Relaxed structures from a DFT study of P on O's site in MgO (Fm-3m)

They can include metastable forms, forms that only their symmetry keeps from distorting, and reference structures, such as a clean host or a free molecule. Many lattices were held, and may come from another functional.

A supercell with the defect (32 Mg, 31 O and 1 P atoms, charge -1), relaxed in r2SCAN:
64
Lattice="0 8.3859 0 -8.3859 0 0 0 0 8.3859" pbc="T T T"
Mg -8.38 0.008 0.007
Mg -4.201 0.008 0.007
Mg -8.38 4.187 0.007
Mg -4.201 4.188 0.007
P -6.291 2.098 2.097
Mg -4.046 2.098 2.097
O -2.098 2.098 2.097
Mg -0.15 2.098 2.096
Mg -2.098 4.237 2.096
Mg -6.291 4.343 2.097
O -4.121 4.268 2.096
O -0.076 4.268 2.096
O -6.291 6.29 2.097
Mg -4.152 6.291 2.096
O -2.098 6.291 2.096
Mg -0.044 6.291 2.096
Mg -6.291 8.238 2.096
O -4.121 8.313 2.096
Mg -2.098 8.344 2.097
O -0.076 8.313 2.096
Mg -8.38 0.008 4.186
Mg -4.201 0.008 4.186
Mg -2.098 2.098 4.236
Mg -8.38 4.187 4.186
Mg -4.201 4.187 4.186
O -2.098 4.203 4.202
Mg -6.291 6.29 4.236
O -4.185 6.291 4.202
Mg -2.098 6.291 4.2
O -0.01 6.291 4.202
O -2.098 8.378 4.202
Mg -6.291 2.098 4.342
O -4.121 2.098 4.267
O -0.076 2.098 4.267
O -6.291 4.268 4.267
O -6.291 8.313 4.267
O -6.291 2.098 6.29
Mg -4.152 2.098 6.29
O -2.098 2.098 6.29
Mg -0.044 2.098 6.29
Mg -6.291 4.237 6.29
O -4.185 4.203 6.29
Mg -2.098 4.201 6.289
O -0.01 4.203 6.289
O -6.291 6.291 6.29
Mg -4.187 6.291 6.289
O -2.098 6.291 6.289
Mg -0.008 6.291 6.289
Mg -6.291 8.344 6.29
O -4.185 8.378 6.289
Mg -2.098 8.38 6.289
O -0.01 8.378 6.289
Mg -6.291 2.098 8.238
O -4.121 2.098 8.312
Mg -2.098 2.098 8.343
O -0.076 2.098 8.312
O -6.291 4.268 8.312
Mg -6.291 6.291 8.343
O -6.291 8.313 8.312
O -2.098 4.203 8.377
O -4.185 6.291 8.377
Mg -2.098 6.291 8.379
O -0.01 6.291 8.377
O -2.098 8.378 8.377

A supercell with the defect (108 Mg, 107 O and 1 P atoms, charge -1), relaxed in r2SCAN:
216
Lattice="0 12.5789 0 -12.5789 0 0 0 0 12.5789" pbc="T T T"
Mg -12.571 0.009 0.009
Mg -8.395 0.009 0.009
Mg -12.571 4.185 0.009
Mg -8.395 4.185 0.009
P -10.483 2.097 2.097
Mg -8.219 2.097 2.096
O -6.239 2.097 2.096
Mg -4.193 2.097 2.097
O -2.148 2.097 2.097
Mg -0.167 2.097 2.096
Mg -6.264 4.224 2.097
O -4.193 4.206 2.097
Mg -2.122 4.224 2.097
O -8.297 4.283 2.097
O -0.09 4.283 2.097
Mg -10.483 4.36 2.097
O -10.483 6.341 2.097
Mg -8.356 6.315 2.097
O -6.263 6.316 2.097
Mg -4.193 6.304 2.097
O -2.123 6.316 2.097
Mg -0.031 6.315 2.097
Mg -10.483 8.386 2.096
O -8.374 8.386 2.096
Mg -6.275 8.386 2.096
O -4.193 8.386 2.096
Mg -2.112 8.386 2.096
O -0.013 8.386 2.096
O -10.483 10.432 2.096
Mg -8.356 10.457 2.096
O -6.263 10.456 2.096
Mg -4.193 10.468 2.096
O -2.123 10.456 2.096
Mg -0.031 10.457 2.096
Mg -10.483 12.412 2.096
O -8.297 12.489 2.096
Mg -6.264 12.549 2.096
Mg -2.122 12.549 2.096
O -0.09 12.49 2.096
O -4.193 12.567 2.096
Mg -12.57 0.009 4.184
Mg -8.395 0.009 4.184
Mg -6.264 2.097 4.224
O -4.193 2.097 4.205
Mg -2.122 2.097 4.224
Mg -12.571 4.185 4.184
Mg -8.395 4.185 4.184
O -6.27 4.204 4.204
Mg -4.193 4.202 4.202
O -2.116 4.204 4.204
Mg -10.483 6.315 4.224
O -8.376 6.31 4.204
Mg -6.287 6.293 4.199
O -4.193 6.297 4.2
Mg -2.1 6.293 4.199
O -0.011 6.309 4.204
O -10.483 8.386 4.205
Mg -8.378 8.386 4.201
O -6.282 8.386 4.2
Mg -4.193 8.387 4.198
O -2.104 8.386 4.2
Mg -0.009 8.386 4.202
Mg -10.483 10.457 4.224
O -8.376 10.463 4.203
Mg -6.287 10.48 4.198
O -4.193 10.475 4.2
Mg -2.1 10.48 4.198
O -0.011 10.463 4.203
O -6.27 12.569 4.203
Mg -4.193 12.571 4.201
O -2.116 12.569 4.203
O -8.296 2.097 4.283
O -0.09 2.097 4.283
O -10.483 4.283 4.283
O -10.483 12.489 4.283
Mg -10.483 2.097 4.36
O -10.483 2.097 6.341
Mg -8.355 2.097 6.315
O -6.263 2.097 6.316
Mg -4.193 2.097 6.304
O -2.123 2.097 6.316
Mg -0.031 2.097 6.315
Mg -10.483 4.224 6.315
O -8.376 4.204 6.309
Mg -6.287 4.199 6.292
O -4.193 4.201 6.297
Mg -2.1 4.199 6.292
O -0.011 4.204 6.309
O -10.483 6.317 6.316
Mg -8.381 6.293 6.292
O -6.284 6.296 6.295
Mg -4.193 6.293 6.292
O -2.103 6.295 6.295
Mg -0.006 6.293 6.292
Mg -10.483 8.386 6.304
O -8.379 8.386 6.297
Mg -6.287 8.387 6.292
O -4.193 8.386 6.294
Mg -2.1 8.386 6.292
O -0.008 8.386 6.297
O -10.483 10.456 6.316
Mg -8.381 10.48 6.292
O -6.284 10.477 6.295
Mg -4.193 10.48 6.292
O -2.103 10.477 6.295
Mg -0.006 10.48 6.292
Mg -10.483 12.548 6.315
O -8.376 12.569 6.309
Mg -6.287 12.574 6.292
O -4.193 12.572 6.297
Mg -2.1 12.574 6.292
O -0.011 12.569 6.309
Mg -10.483 2.097 8.386
O -8.374 2.097 8.386
Mg -6.275 2.097 8.386
O -4.193 2.097 8.386
Mg -2.112 2.097 8.386
O -0.013 2.097 8.386
O -10.483 4.206 8.386
Mg -8.378 4.202 8.386
O -6.282 4.201 8.386
Mg -4.193 4.198 8.386
O -2.104 4.2 8.386
Mg -0.009 4.202 8.386
Mg -10.483 6.305 8.386
O -8.379 6.297 8.386
Mg -6.287 6.293 8.386
O -4.193 6.295 8.386
Mg -2.1 6.293 8.386
O -0.008 6.297 8.386
O -10.483 8.386 8.386
Mg -8.381 8.386 8.386
O -6.285 8.386 8.386
Mg -4.193 8.386 8.386
O -2.102 8.386 8.386
Mg -0.006 8.386 8.386
Mg -10.483 10.468 8.386
O -8.379 10.475 8.386
Mg -6.287 10.48 8.386
O -4.194 10.478 8.386
Mg -2.1 10.48 8.386
O -0.008 10.475 8.386
O -10.483 12.567 8.386
Mg -8.378 12.571 8.386
O -6.282 12.572 8.386
Mg -4.193 12.574 8.386
O -2.105 12.572 8.386
Mg -0.009 12.571 8.386
O -10.483 2.097 10.432
Mg -8.355 2.097 10.457
O -6.263 2.097 10.456
Mg -4.193 2.097 10.468
O -2.123 2.097 10.456
Mg -0.031 2.097 10.457
Mg -10.483 4.224 10.457
O -8.376 4.204 10.463
Mg -6.287 4.199 10.48
O -4.193 4.2 10.475
Mg -2.1 4.199 10.48
O -0.011 4.204 10.463
O -10.483 6.317 10.456
Mg -8.381 6.293 10.48
O -6.284 6.295 10.477
Mg -4.193 6.293 10.48
O -2.103 6.295 10.477
Mg -0.006 6.292 10.48
Mg -10.483 8.386 10.468
O -8.379 8.386 10.475
Mg -6.287 8.386 10.48
O -4.194 8.386 10.478
Mg -2.1 8.386 10.479
O -0.008 8.386 10.475
O -10.483 10.456 10.455
Mg -8.381 10.48 10.48
O -6.284 10.477 10.477
Mg -4.194 10.48 10.479
O -2.103 10.477 10.477
Mg -0.006 10.48 10.479
Mg -10.483 12.548 10.457
O -8.376 12.569 10.463
Mg -6.287 12.574 10.48
O -4.193 12.572 10.475
Mg -2.1 12.574 10.479
O -0.011 12.569 10.463
Mg -10.483 2.097 12.412
O -8.296 2.097 12.489
Mg -6.264 2.097 12.548
Mg -2.122 2.097 12.548
O -0.09 2.097 12.489
O -10.483 4.283 12.489
Mg -10.483 6.315 12.548
Mg -10.483 10.457 12.548
O -10.483 12.489 12.489
O -4.193 2.097 12.567
O -6.27 4.204 12.569
Mg -4.193 4.202 12.571
O -2.116 4.204 12.568
O -8.376 6.309 12.569
Mg -6.287 6.292 12.574
O -4.193 6.297 12.572
Mg -2.1 6.292 12.573
O -0.011 6.309 12.568
O -10.483 8.386 12.566
Mg -8.378 8.386 12.57
O -6.282 8.386 12.572
Mg -4.193 8.386 12.574
O -2.105 8.386 12.572
Mg -0.009 8.386 12.57
O -8.376 10.463 12.568
Mg -6.287 10.48 12.573
O -4.193 10.475 12.572
Mg -2.1 10.48 12.573
O -0.011 10.463 12.568
O -6.27 12.569 12.568
Mg -4.193 12.571 12.57
O -2.116 12.569 12.568

A supercell with the defect (32 Mg, 31 O and 1 P atoms, charge -1), relaxed in HSE06 with r2SCAN's correction to the forces for the k-mesh:
64
Lattice="0 8.3936 0 -8.3936 0 0 0 0 8.3936" pbc="T T T"
Mg -8.388 0.008 0.007
Mg -4.205 0.008 0.007
Mg -8.388 4.191 0.007
Mg -4.205 4.191 0.007
P -6.296 2.099 2.099
Mg -4.048 2.1 2.098
O -2.1 2.1 2.098
Mg -0.151 2.1 2.098
Mg -2.1 4.243 2.098
Mg -6.297 4.347 2.098
O -4.124 4.272 2.098
O -0.076 4.272 2.098
O -6.297 6.296 2.098
Mg -4.154 6.296 2.098
O -2.1 6.296 2.098
Mg -0.046 6.296 2.098
Mg -6.297 8.245 2.098
O -4.124 8.32 2.098
O -0.076 8.32 2.098
Mg -2.1 8.35 2.098
Mg -8.388 0.008 4.19
Mg -4.205 0.008 4.19
Mg -2.1 2.1 4.241
Mg -8.388 4.191 4.19
Mg -4.205 4.191 4.19
O -2.1 4.207 4.206
Mg -6.297 6.296 4.241
O -4.189 6.297 4.206
Mg -2.1 6.297 4.204
O -0.011 6.297 4.206
O -2.1 8.386 4.206
Mg -6.297 2.1 4.347
O -4.124 2.1 4.271
O -0.076 2.1 4.271
O -6.297 4.272 4.271
O -6.297 8.32 4.271
O -6.297 2.1 6.296
Mg -4.154 2.1 6.295
O -2.1 2.1 6.295
Mg -0.046 2.1 6.295
Mg -6.297 4.243 6.295
O -4.189 4.207 6.295
Mg -2.1 4.206 6.295
O -0.011 4.207 6.295
O -6.297 6.296 6.295
Mg -4.191 6.297 6.295
O -2.1 6.297 6.295
Mg -0.009 6.297 6.295
Mg -6.297 8.35 6.296
O -4.189 8.386 6.295
Mg -2.1 8.388 6.295
O -0.011 8.386 6.295
Mg -6.297 2.1 8.244
O -4.124 2.1 8.319
Mg -2.1 2.1 8.349
O -0.076 2.1 8.319
O -6.297 4.272 8.319
Mg -6.297 6.296 8.349
O -6.297 8.32 8.319
O -2.1 4.207 8.384
O -4.189 6.297 8.384
Mg -2.1 6.297 8.386
O -0.011 6.297 8.384
O -2.1 8.386 8.384

A supercell with the defect (32 Mg, 31 O and 1 P atoms, charge -1), relaxed in PBEsol with r2SCAN's correction to the forces for the k-mesh:
64
Lattice="0 8.4158 0 -8.4158 0 0 0 0 8.4158" pbc="T T T"
Mg -8.41 0.009 0.008
Mg -4.217 0.009 0.008
Mg -8.41 4.202 0.008
Mg -4.217 4.202 0.008
P -6.313 2.105 2.104
Mg -4.059 2.105 2.104
O -2.105 2.105 2.104
Mg -0.151 2.105 2.104
O -4.136 4.282 2.104
Mg -2.105 4.253 2.104
O -0.075 4.282 2.104
Mg -6.314 4.358 2.104
O -6.313 6.313 2.104
Mg -4.165 6.313 2.104
O -2.105 6.313 2.104
Mg -0.045 6.313 2.104
Mg -6.313 8.267 2.104
O -4.136 8.343 2.104
O -0.074 8.344 2.104
Mg -2.105 8.373 2.104
Mg -8.409 0.009 4.2
Mg -4.217 0.009 4.2
Mg -8.41 4.202 4.2
Mg -4.217 4.202 4.2
O -2.105 4.218 4.216
O -4.201 6.313 4.216
Mg -2.105 6.313 4.215
O -0.01 6.313 4.216
O -2.105 8.409 4.216
O -4.136 2.105 4.281
Mg -2.105 2.105 4.252
O -0.074 2.105 4.281
O -6.313 4.282 4.281
Mg -6.313 6.313 4.252
O -6.313 8.344 4.281
Mg -6.313 2.106 4.358
O -6.313 2.105 6.312
Mg -4.165 2.105 6.312
O -2.105 2.106 6.312
Mg -0.045 2.105 6.312
O -4.201 4.218 6.312
Mg -2.105 4.216 6.312
O -0.01 4.218 6.312
Mg -6.313 4.253 6.312
O -6.313 6.313 6.312
Mg -4.202 6.313 6.312
O -2.105 6.313 6.312
Mg -0.008 6.313 6.312
Mg -6.313 8.373 6.312
O -4.201 8.409 6.312
Mg -2.105 8.41 6.312
O -0.01 8.409 6.312
Mg -6.313 2.105 8.266
O -4.136 2.105 8.343
O -0.075 2.105 8.343
O -6.313 4.282 8.343
O -6.313 8.343 8.343
Mg -2.105 2.105 8.372
O -2.105 4.218 8.407
Mg -6.313 6.313 8.372
O -4.201 6.313 8.407
Mg -2.105 6.313 8.409
O -0.01 6.313 8.407
O -2.105 8.409 8.407
